Crystal record: Na2CdSnSe4 (C2/m)

The starting structure is that of NaBiS2 (R-3m), with Bi replaced by equal parts of Cd and Sn and S replaced by Se in one ordered arrangement.

PBEsol: plane-wave DFT (VASP), gave the structure
PBE0@PBE: hybrid DFT (GPAW), at the PBEsol geometry
PET-OMat-S: machine-learned potential, relaxed for itself
revPBE: plane-wave DFT (GPAW), at the PBEsol geometry

Computing times, on virtual CPUs of a shared server
Method | k-points | One run
PBEsol (VASP) | 7×7×4 | not given
revPBE (GPAW) | 7×7×4 | 4.3 min on 2 CPUs
PBE0@PBE (GPAW) | 4×4×2 | 4.6 min on 2 CPUs
PET-OMat-S | n/a | under 1 s on 1 CPU
One run is the wall time to compute the 8-atom cell from scratch, at fixed geometry with those k-points, plus any analysis of its bands, orbitals and charges, which differs between methods.

The crystal is monoclinic (C2/m). Its primitive cell in POSCAR format:
Na2CdSnSe4
1.0
7.0267 -1.9882 0.014
7.0267 1.9882 0.014
-1.2091 0 6.817
Na Se Cd Sn
2 4 1 1
Direct
0.7517 0.7517 0.2422
0.2483 0.2483 0.7578
0.1125 0.1125 0.3807
0.3907 0.3907 0.143
0.6093 0.6093 0.857
0.8875 0.8875 0.6193
0 0 0
0.5 0.5 0.5

Na has 6 Se at 2.95 to 3.06 Å; Cd has 6 Se at 2.80 to 2.83 Å; Sn has 6 Se at 2.68 to 2.75 Å.

At 0 K, PBEsol finds no imaginary vibration at the zone centre.

Property | Method and value
Band gap (eV) | PBEsol gives 0.07, PBE0@PBE gives 1.46, revPBE gives 0.21
Formation energy (eV/atom) | PBEsol gives −0.700, PET-OMat-S gives −0.709
Volume per atom (Å³) | PBEsol gives 23.82, PET-OMat-S gives 25.09
Bulk modulus (GPa) | PBEsol gives 40, PET-OMat-S gives 35
Shear modulus (GPa) | PBEsol gives 22, PET-OMat-S gives 19
Highest TO phonon at Γ (cm⁻¹) | PBEsol gives 205, PET-OMat-S gives 195